Relaxed structures: YCu2O4

In YCu2O4, one Cu atom in 8 was replaced by Ni, Ag or Cd. All runs used one cell of 28 atoms, in which the atoms and the lattice relaxed.

Ni substituting for Cu in YCu2O4 (C2/c), 1 in 8, spin-polarized, relaxed in r2SCAN:
28
Lattice="3.9601 -4.779 0.0037 3.9372 4.76 -0.0097 0.1085 -0.0112 8.0163" pbc="T T T"
Ni 0 0 0
Cu 1.969 2.38 -0.005
O 5.174 -0.748 0.404
O 4.384 -3.129 0.726
Y 2.963 -1.192 0.985
O 5.482 1.696 1.231
O 0.718 -0.699 1.557
Cu 5.947 -0.014 1.992
Cu 3.952 2.381 1.981
O 3.255 0.711 2.406
O 6.398 -1.721 2.769
Y 4.976 -3.592 3
O 3.549 -1.718 3.217
O 6.685 0.692 3.617
Cu 2.034 -2.395 4.01
Cu 4.003 -0.015 4.005
O 1.321 -0.722 4.394
O 4.456 1.688 4.794
Y 3.03 3.562 5.01
O 1.608 1.69 5.241
O 4.751 -0.741 5.604
Cu 4.054 -2.412 6.029
Cu 2.058 -0.016 6.019
O 7.288 0.669 6.453
O 2.524 -1.726 6.78
Y 5.043 1.162 7.026
O 3.622 3.099 7.284
O 2.832 0.718 7.607

Ni substituting for Cu in YCu2O4 (C2/c), 1 in 8, spin-polarized, relaxed in PBEsol (doubtful: it relaxed to a cell whose proportions differ from the given one's by over 8%):
28
Lattice="3.9829 -4.7607 -0.0203 3.9652 4.7461 -0.033 0.0611 -0.0108 7.8884" pbc="T T T"
Ni 0 0 0
Cu 1.983 2.373 -0.017
O 5.189 -0.724 0.373
O 4.389 -3.109 0.685
Y 2.979 -1.192 0.957
O 5.535 1.676 1.197
O 0.759 -0.69 1.522
Cu 5.983 -0.017 1.916
Cu 3.975 2.375 1.931
O 3.238 0.69 2.371
O 6.404 -1.702 2.668
Y 4.99 -3.581 2.922
O 3.58 -1.694 3.174
O 6.739 0.677 3.483
Cu 2.022 -2.386 3.934
Cu 4.005 -0.013 3.918
O 1.27 -0.703 4.352
O 4.429 1.669 4.661
Y 3.019 3.555 4.913
O 1.605 1.677 5.167
O 4.771 -0.715 5.464
Cu 4.034 -2.4 5.905
Cu 2.026 -0.008 5.919
O 7.25 0.664 6.313
O 2.474 -1.702 6.638
Y 5.03 1.167 6.878
O 3.62 3.084 7.15
O 2.82 0.698 7.462

Ni substituting for Cu in YCu2O4 (C2/c), 1 in 8, spin-polarized, relaxed in r2SCAN+rVV10:
28
Lattice="3.9445 -4.7715 0.0026 3.9234 4.7539 -0.0116 0.105 -0.0119 7.977" pbc="T T T"
Ni 0 0 0
Cu 1.962 2.377 -0.006
O 5.156 -0.744 0.395
O 4.361 -3.12 0.721
Y 2.951 -1.189 0.979
O 5.468 1.695 1.225
O 0.714 -0.696 1.554
Cu 5.925 -0.013 1.98
Cu 3.937 2.379 1.97
O 3.243 0.708 2.389
O 6.366 -1.717 2.752
Y 4.956 -3.587 2.983
O 3.54 -1.716 3.204
O 6.659 0.691 3.6
Cu 2.025 -2.392 3.99
Cu 3.986 -0.015 3.984
O 1.314 -0.72 4.368
O 4.433 1.687 4.764
Y 3.017 3.557 4.985
O 1.607 1.688 5.216
O 4.73 -0.738 5.579
Cu 4.036 -2.409 5.998
Cu 2.048 -0.017 5.988
O 7.259 0.666 6.414
O 2.505 -1.724 6.743
Y 5.022 1.16 6.989
O 3.612 3.091 7.247
O 2.817 0.714 7.573

Ni substituting for Cu in YCu2O4 (C2/c), 1 in 8, spin-polarized, relaxed in HSE06:
28
Lattice="3.9197 -4.7603 0.0154 3.9055 4.7484 0.0043 0.1337 -0.0088 8.1148" pbc="T T T"
Ni 0 0 0
Cu 1.953 2.374 0.002
O 5.157 -0.742 0.41
O 4.37 -3.089 0.779
Y 2.942 -1.19 1.011
O 5.428 1.707 1.244
O 0.695 -0.707 1.604
Cu 5.904 -0.009 2.035
Cu 3.931 2.376 2.024
O 3.259 0.716 2.43
O 6.363 -1.72 2.844
Y 4.94 -3.577 3.052
O 3.513 -1.72 3.254
O 6.615 0.704 3.693
Cu 2.027 -2.385 4.065
Cu 3.979 -0.01 4.067
O 1.343 -0.724 4.441
O 4.446 1.7 4.881
Y 3.018 3.556 5.083
O 1.595 1.7 5.291
O 4.7 -0.737 5.705
Cu 4.028 -2.397 6.11
Cu 2.055 -0.012 6.1
O 7.264 0.686 6.53
O 2.53 -1.727 6.89
Y 5.017 1.169 7.124
O 3.589 3.068 7.355
O 2.802 0.721 7.725

Ni substituting for Cu in YCu2O4 (C2/c), 1 in 8, spin-polarized, relaxed in HSE12s:
28
Lattice="3.8798 -4.7427 0.0138 3.8692 4.7336 0.0091 0.1358 -0.0034 8.1326" pbc="T T T"
Ni 0 0 0
Cu 1.935 2.367 0.005
O 5.144 -0.729 0.403
O 4.333 -3.053 0.797
Y 2.92 -1.186 1.02
O 5.378 1.706 1.249
O 0.681 -0.711 1.631
Cu 5.848 -0.005 2.046
Cu 3.901 2.369 2.037
O 3.25 0.717 2.429
O 6.308 -1.715 2.852
Y 4.896 -3.562 3.061
O 3.48 -1.715 3.268
O 6.533 0.708 3.705
Cu 2.008 -2.373 4.073
Cu 3.942 -0.006 4.078
O 1.351 -0.721 4.45
O 4.405 1.702 4.888
Y 2.989 3.549 5.095
O 1.577 1.703 5.304
O 4.635 -0.729 5.726
Cu 3.984 -2.381 6.118
Cu 2.036 -0.008 6.11
O 7.204 0.698 6.525
O 2.507 -1.719 6.907
Y 4.965 1.174 7.136
O 3.552 3.04 7.358
O 2.74 0.717 7.752

Ag substituting for Cu in YCu2O4 (C2/c), 1 in 8, spin-polarized, relaxed in r2SCAN:
28
Lattice="4.0367 -4.7933 -0.0635 4.0882 4.8357 -0.0207 0.0321 0.0367 7.9048" pbc="T T T"
Ag 0 0 0
Cu 2.044 2.418 -0.01
O 5.314 -0.642 0.378
O 4.49 -3.019 0.736
Y 3.06 -1.179 0.972
O 5.699 1.71 1.184
O 0.859 -0.716 1.656
Cu 6.093 0.045 1.899
Cu 4.095 2.418 1.974
O 3.286 0.714 2.393
O 6.497 -1.634 2.607
Y 1.048 1.227 3.006
O 3.66 -1.648 3.231
O 6.899 0.747 3.395
Cu 2.034 -2.378 3.921
Cu 4.079 0.04 3.91
O 1.258 -0.668 4.425
O 4.497 1.727 4.59
Y 7.109 -1.148 4.815
O 1.66 1.713 5.213
O 4.871 -0.635 5.428
Cu 4.062 -2.339 5.846
Cu 2.065 0.034 5.922
O 7.298 0.795 6.165
O 2.458 -1.631 6.636
Y 5.097 1.258 6.849
O 3.667 3.098 7.084
O 2.843 0.721 7.442

Ag substituting for Cu in YCu2O4 (C2/c), 1 in 8, spin-polarized, relaxed in PBEsol (doubtful: it relaxed to a cell whose proportions differ from the given one's by over 8%):
28
Lattice="3.9698 -4.7766 -0.0362 4.0152 4.8143 -0.0026 0.0765 0.0285 7.9724" pbc="T T T"
Ag 0 0 0
Cu 2.008 2.407 -0.001
O 5.241 -0.661 0.389
O 4.438 -3.005 0.797
Y 3.011 -1.176 0.996
O 5.586 1.717 1.197
O 0.827 -0.722 1.69
Cu 5.991 0.037 1.957
Cu 4.03 2.404 2.009
O 3.262 0.718 2.405
O 6.416 -1.655 2.7
Y 1.044 1.219 3.038
O 3.597 -1.665 3.24
O 6.777 0.749 3.495
Cu 2.023 -2.374 3.968
Cu 4.031 0.033 3.967
O 1.285 -0.682 4.439
O 4.464 1.731 4.694
Y 7.017 -1.153 4.895
O 1.645 1.721 5.233
O 4.799 -0.652 5.529
Cu 4.031 -2.338 5.925
Cu 2.07 0.029 5.977
O 7.235 0.788 6.243
O 2.475 -1.651 6.737
Y 5.05 1.242 6.938
O 3.624 3.071 7.137
O 2.82 0.727 7.545

Ag substituting for Cu in YCu2O4 (C2/c), 1 in 8, spin-polarized, relaxed in r2SCAN+rVV10:
28
Lattice="4.0187 -4.7866 -0.0614 4.0689 4.8279 -0.0169 0.0373 0.0381 7.8765" pbc="T T T"
Ag 0 0 0
Cu 2.034 2.414 -0.008
O 5.292 -0.642 0.372
O 4.468 -3.014 0.738
Y 3.046 -1.179 0.971
O 5.677 1.709 1.183
O 0.854 -0.716 1.659
Cu 6.066 0.042 1.894
Cu 4.078 2.413 1.97
O 3.277 0.711 2.381
O 6.466 -1.636 2.601
Y 1.045 1.226 2.997
O 3.651 -1.646 3.223
O 6.867 0.744 3.391
Cu 2.028 -2.374 3.908
Cu 4.062 0.04 3.899
O 1.258 -0.665 4.407
O 4.474 1.725 4.575
Y 7.08 -1.146 4.801
O 1.659 1.716 5.198
O 4.848 -0.631 5.417
Cu 4.047 -2.333 5.828
Cu 2.059 0.037 5.904
O 7.271 0.795 6.139
O 2.448 -1.629 6.615
Y 5.079 1.259 6.828
O 3.657 3.094 7.06
O 2.833 0.722 7.426

Ag substituting for Cu in YCu2O4 (C2/c), 1 in 8, spin-polarized, relaxed in HSE06:
28
Lattice="4.0721 -4.7769 -0.0741 4.1246 4.8198 -0.0364 0.0063 0.0329 7.8559" pbc="T T T"
Ag 0 0 0
Cu 2.062 2.41 -0.018
O 5.346 -0.631 0.369
O 4.515 -3.017 0.697
Y 3.083 -1.175 0.956
O 5.76 1.694 1.176
O 0.874 -0.706 1.623
Cu 6.147 0.04 1.864
Cu 4.129 2.406 1.952
O 3.296 0.695 2.381
O 6.538 -1.625 2.555
Y 1.048 1.217 2.981
O 3.697 -1.637 3.219
O 6.964 0.729 3.338
Cu 2.039 -2.372 3.891
Cu 4.101 0.038 3.873
O 1.239 -0.653 4.408
O 4.506 1.712 4.527
Y 7.155 -1.141 4.764
O 1.665 1.701 5.191
O 4.907 -0.62 5.364
Cu 4.074 -2.33 5.793
Cu 2.056 0.036 5.881
O 7.329 0.781 6.123
O 2.443 -1.618 6.569
Y 5.12 1.251 6.789
O 3.688 3.093 7.048
O 2.857 0.707 7.376

Cd substituting for Cu in YCu2O4 (C2/c), 1 in 8, spin-polarized, relaxed in r2SCAN:
28
Lattice="3.8707 -4.7851 -0.0156 3.9353 4.839 0.0681 0.1678 0.0686 8.3031" pbc="T T T"
Cd 0 0 0
Cu 1.968 2.419 0.034
O 5.272 -0.638 0.419
O 4.409 -2.923 0.996
Y 2.978 -1.173 1.105
O 5.455 1.751 1.266
O 0.845 -0.76 1.871
Cu 5.893 0.056 2.117
Cu 4.006 2.429 2.173
O 3.297 0.755 2.514
O 6.365 -1.651 2.935
Y 1.074 1.233 3.186
O 3.539 -1.656 3.395
O 6.61 0.807 3.715
Cu 2.019 -2.358 4.144
Cu 3.987 0.061 4.178
O 1.363 -0.684 4.64
O 4.435 1.778 4.961
Y 6.9 -1.11 5.17
O 1.609 1.773 5.42
O 4.677 -0.632 5.841
Cu 3.968 -2.306 6.182
Cu 2.081 0.067 6.239
O 7.129 0.883 6.484
O 2.518 -1.628 7.09
Y 4.996 1.295 7.251
O 3.564 3.046 7.36
O 2.702 0.761 7.937

Cd substituting for Cu in YCu2O4 (C2/c), 1 in 8, spin-polarized, relaxed in PBEsol (doubtful: it relaxed to a cell whose proportions differ from the given one's by over 8%):
28
Lattice="3.8797 -4.7662 -0.0332 3.9517 4.8259 0.0604 0.1421 0.078 8.1999" pbc="T T T"
Cd 0 0 0
Cu 1.976 2.413 0.03
O 5.268 -0.619 0.403
O 4.406 -2.908 0.966
Y 2.985 -1.167 1.084
O 5.485 1.741 1.238
O 0.876 -0.747 1.856
Cu 5.912 0.062 2.06
Cu 4.019 2.429 2.14
O 3.287 0.75 2.49
O 6.361 -1.625 2.862
Y 1.071 1.229 3.146
O 3.557 -1.632 3.356
O 6.642 0.804 3.625
Cu 2.011 -2.344 4.083
Cu 3.987 0.069 4.114
O 1.331 -0.666 4.602
O 4.417 1.77 4.871
Y 6.902 -1.092 5.081
O 1.612 1.763 5.365
O 4.687 -0.612 5.737
Cu 3.954 -2.292 6.087
Cu 2.062 0.076 6.167
O 7.097 0.885 6.371
O 2.488 -1.603 6.989
Y 4.989 1.305 7.143
O 3.568 3.046 7.261
O 2.706 0.756 7.824

Cd substituting for Cu in YCu2O4 (C2/c), 1 in 8, spin-polarized, relaxed in r2SCAN+rVV10:
28
Lattice="3.8533 -4.7774 -0.019 3.9184 4.832 0.0665 0.162 0.0703 8.2681" pbc="T T T"
Cd 0 0 0
Cu 1.959 2.416 0.033
O 5.247 -0.637 0.409
O 4.387 -2.92 0.989
Y 2.964 -1.17 1.097
O 5.435 1.75 1.255
O 0.838 -0.758 1.869
Cu 5.864 0.055 2.102
Cu 3.987 2.425 2.161
O 3.282 0.752 2.496
O 6.33 -1.649 2.916
Y 1.068 1.229 3.174
O 3.527 -1.652 3.38
O 6.577 0.806 3.697
Cu 2.008 -2.354 4.125
Cu 3.967 0.062 4.158
O 1.357 -0.681 4.618
O 4.407 1.777 4.936
Y 6.866 -1.104 5.141
O 1.604 1.774 5.4
O 4.651 -0.627 5.82
Cu 3.947 -2.3 6.155
Cu 2.07 0.069 6.213
O 7.095 0.883 6.446
O 2.499 -1.625 7.061
Y 4.97 1.295 7.219
O 3.547 3.045 7.327
O 2.687 0.762 7.907

Cd substituting for Cu in YCu2O4 (C2/c), 1 in 8, spin-polarized, relaxed in HSE06:
28
Lattice="3.8538 -4.7703 -0.0025 3.9174 4.8233 0.0689 0.1816 0.0572 8.3575" pbc="T T T"
Cd 0 0 0
Cu 1.959 2.412 0.034
O 5.261 -0.646 0.424
O 4.399 -2.91 1.011
Y 2.958 -1.17 1.119
O 5.424 1.754 1.281
O 0.819 -0.761 1.877
Cu 5.865 0.052 2.147
Cu 3.987 2.418 2.19
O 3.295 0.751 2.525
O 6.349 -1.659 2.983
Y 1.071 1.23 3.205
O 3.515 -1.668 3.412
O 6.574 0.804 3.77
Cu 2.018 -2.357 4.178
Cu 3.976 0.055 4.212
O 1.379 -0.693 4.654
O 4.438 1.778 5.012
Y 6.882 -1.12 5.219
O 1.604 1.769 5.441
O 4.657 -0.641 5.899
Cu 3.966 -2.308 6.234
Cu 2.087 0.058 6.277
O 7.133 0.871 6.547
O 2.529 -1.644 7.143
Y 4.995 1.28 7.305
O 3.553 3.02 7.413
O 2.691 0.756 8

Cd substituting for Cu in YCu2O4 (C2/c), 1 in 8, spin-polarized, relaxed in HSE12s:
28
Lattice="3.8295 -4.7503 -0.0022 3.8889 4.8 0.0684 0.1802 0.0561 8.3458" pbc="T T T"
Cd 0 0 0
Cu 1.944 2.4 0.034
O 5.238 -0.65 0.418
O 4.374 -2.897 1.005
Y 2.933 -1.166 1.114
O 5.381 1.751 1.282
O 0.796 -0.759 1.876
Cu 5.823 0.048 2.145
Cu 3.957 2.405 2.186
O 3.287 0.747 2.516
O 6.309 -1.663 2.977
Y 1.061 1.224 3.2
O 3.488 -1.668 3.409
O 6.513 0.799 3.773
Cu 2.005 -2.347 4.172
Cu 3.949 0.053 4.206
O 1.386 -0.693 4.639
O 4.41 1.773 5.003
Y 6.838 -1.118 5.212
O 1.59 1.769 5.435
O 4.611 -0.641 5.896
Cu 3.941 -2.299 6.226
Cu 2.076 0.058 6.267
O 7.103 0.865 6.536
O 2.517 -1.646 7.129
Y 4.965 1.272 7.298
O 3.525 3.003 7.407
O 2.66 0.756 7.994
